Orthorhombic Au2Cu3 from first principles

The starting structure is a calculated one from the Alexandria database (agm003193287).

We optimised the atoms and lattice with plane-wave r2SCAN in our DFT code, keeping the symmetry. For comparison we relaxed it with PBEsol (our DFT code) and the machine-learned potential MACE-MPA-0.

Computing times, on virtual CPUs of a shared AMD EPYC server
Method | k-points | One run
r2SCAN (our DFT code) | 14×14×14 | 2.6 min on 1 CPU
r2SCAN (VASP) | 14×14×14 | not given
PBEsol (our DFT code) | 14×14×14 | 1.7 min on 1 CPU
r2SCAN (our DFT code, second run) | 14×14×14 | 66 s on 2 CPUs
HSE06 (our DFT code) | 13×13×13 | 44 s on 16 CPUs
MACE-MPA-0 | n/a | under 1 s on 1 CPU
One run is the wall time to compute the 5-atom cell from scratch, at fixed geometry with those k-points, plus any analysis of its bands, orbitals and charges, which differs between methods.

The density of states is a broadened average over interpolated bands, and can be 20% or more from the value at the Fermi level itself.

data_Au2Cu3
_symmetry_space_group_name_H-M 'Immm'
_symmetry_Int_Tables_number 71
_cell_length_a 2.772
_cell_length_b 3.431
_cell_length_c 14.768
_cell_angle_alpha 90
_cell_angle_beta 90
_cell_angle_gamma 90
loop_
_atom_site_label
_atom_site_fract_x
_atom_site_fract_y
_atom_site_fract_z
Cu1 0 0 0
Cu2 0 0 0.4158
Au1 0 0 0.185

At 0 K, PBEsol finds no imaginary vibration at the zone centre.

Property | r2SCAN | PBEsol | MACE-MPA-0
Formation energy (eV/atom) | −0.012 | −0.009 | −0.008
Volume per atom (Å³) | 14.05 | 13.74 | 14.61
Bulk modulus (GPa) | n/a | 164 | 127
Density of states at E_F (states/eV per atom) | 0.27 | 0.28 | n/a
Shear modulus (GPa) | n/a | 33 | 33
Debye temperature from elasticity (K) | n/a | 215 | 216
Highest phonon at Γ (cm⁻¹) | n/a | 230 | 204

It has no band gap in r2SCAN. It has none in HSE06 either. The force field EAM has no result, as it relaxes the parent to another structure.